Crystal record: MgPb4Te2S2Se (C2/m)

This crystal was built from MgPb4S4Se (C2/m; itself made from PbS by substitution) by replacing 50% of the S by Te in an ordered pattern.

Structure relaxed by HSE06 in our DFT code. Relaxed separately: r2SCAN (our DFT code), the hybrid LC-ωPBE+SOC (our DFT code) and the machine-learned potential PET-OMAD-S.

Computing times, on virtual CPUs of a shared Intel Xeon server
Method | k-points | One run
HSE06 (our DFT code) | 3×3×3 | 74 s on 2 CPUs
r2SCAN (our DFT code) | 7×7×7 | 2 min on 4 CPUs
TM (VASP) | 7×7×7 | not given
r2SCAN+rVV10 (our DFT code) | 7×7×7 | 80 s on 2 CPUs
LC-ωPBE+SOC (our DFT code) | 4×4×4 | 4.1 min on 16 CPUs
PET-OMAD-S | n/a | under 1 s on 1 CPU
One run is the wall time to compute the 10-atom cell from scratch, at fixed geometry with those k-points, plus any analysis of its bands, orbitals and charges, which differs between methods. Semilocal runs correct the energies, forces and stresses of HSE06 (our DFT code) and LC-ωPBE+SOC (our DFT code) for a coarse k-mesh, and a single run's time leaves them out.

A machine-learned potential finds that this structure, once disturbed, distorts and gains at least 13 meV per atom. The formation energy's elemental references include the S8 molecule. LC-ωPBE is a long-range-corrected hybrid that was made for molecules, and leaves out a solid's screening. LC-ωPBE typically makes a semiconductor's gap 4.5 eV too wide. The HSE06 k-mesh is coarse, which can put its gap about 0.1 eV off.

The crystal is monoclinic, C2/m (No. 12), with a = 14.354 Å, b = 4.335 Å, c = 10.571 Å, β = 120.0°. Its sites are Mg 2c (0, 0, 1/2); S 4i (0.4143, 0, 0.5855); Te 4i (0.1972, 0, 0.7810); Se 2a (0, 0, 0); Pb 4i (0.1950, 0, 0.3200), 4i (0.4139, 0, 0.1159). Mg has 4 S at 2.85 and 2 Te at 2.90 Å.

At 0 K, HSE06 finds it unstable, with imaginary vibration at the zone centre (down to 84i cm⁻¹), though PBEsol in our DFT code finds no imaginary vibration at the zone centre.

Band gap (eV): HSE06 gives 0.97, r2SCAN gives 0.83, LC-ωPBE+SOC gives 3.70
Formation energy (eV/atom): HSE06 gives −0.627, r2SCAN gives −0.703, PET-OMAD-S gives −0.567
Volume per atom (Å³): HSE06 gives 28.49, r2SCAN gives 28.65, LC-ωPBE+SOC gives 28.30, PET-OMAD-S gives 27.54
Bulk modulus (GPa): PET-OMAD-S gives 48
Harmonic-mean electron mass (m_e): r2SCAN gives 0.219
Harmonic-mean hole mass (m_e): r2SCAN gives 0.19
Shear modulus (GPa): PET-OMAD-S gives 23
Debye temperature from elasticity (K): PET-OMAD-S gives 194

In HSE06 the gap is indirect.